Crystal record: BaTi2SnO6 (Fm-3m)

This crystal was derived from PbTi2SnO6 (Fm-3m; itself made from PbTiO3 by substitution) by replacing Pb by Ba.

How was it computed?
We optimised the atoms and lattice with plane-wave PBEsol in VASP, keeping the symmetry. We then ran all-electron LDA (FLEUR) on the result. For comparison we relaxed it with the machine-learned potential MACE-MPA-0.

Computing times, on virtual CPUs of a shared server
Method | k-points | One run
PBEsol (VASP) | 6×6×6 | not given
LDA (FLEUR) | 6×6×6 | 4.6 min on 2 CPUs
TPSS (VASP) | 6×6×6 | not given
MACE-MPA-0 | n/a | under 1 s on 1 CPU
One run is the wall time to compute the 10-atom cell from scratch, at fixed geometry with those k-points, plus any analysis of its bands, orbitals and charges, which differs between methods.

A machine-learned potential finds that this structure, once disturbed, distorts and gains at least 68 meV per atom.

What does the calculation predict?
Property | Method and value
Band gap (eV) | PBEsol gives 1.42, LDA gives 1.44
Formation energy (eV/atom) | PBEsol gives −2.764, MACE-MPA-0 gives −2.788
Volume per atom (Å³) | PBEsol gives 12.27, MACE-MPA-0 gives 12.70
Bulk modulus (GPa) | PBEsol gives 185, MACE-MPA-0 gives 176
Harmonic-mean electron mass (m_e) | PBEsol gives 0.592
Harmonic-mean hole mass (m_e) | LDA gives 0.80
Shear modulus (GPa) | PBEsol gives 105, MACE-MPA-0 gives 95
Highest TO phonon at Γ (cm⁻¹) | PBEsol gives 775, MACE-MPA-0 gives 745

In PBEsol the gap is indirect; the valence edge is mainly O p and Sn s; the conduction edge is mainly Ti d.

What is known of its stability?
At 0 K, PBEsol finds it unstable, with imaginary vibration at the zone centre (down to 174i cm⁻¹).

Where are the atoms?
The crystal is cubic (Fm-3m). Its primitive cell in POSCAR format:
BaTi2SnO6
1.0
0 3.9442 3.9442
3.9442 0 3.9442
3.9442 3.9442 0
O Ti Sn Ba
6 2 1 1
Direct
0 0.5 0
0 0 0.5
0.5 0 0
0.5 0 0.5
0.5 0.5 0
0 0.5 0.5
0.25 0.25 0.25
0.75 0.75 0.75
0.5 0.5 0.5
0 0 0

Ti has 6 O at 1.97 Å.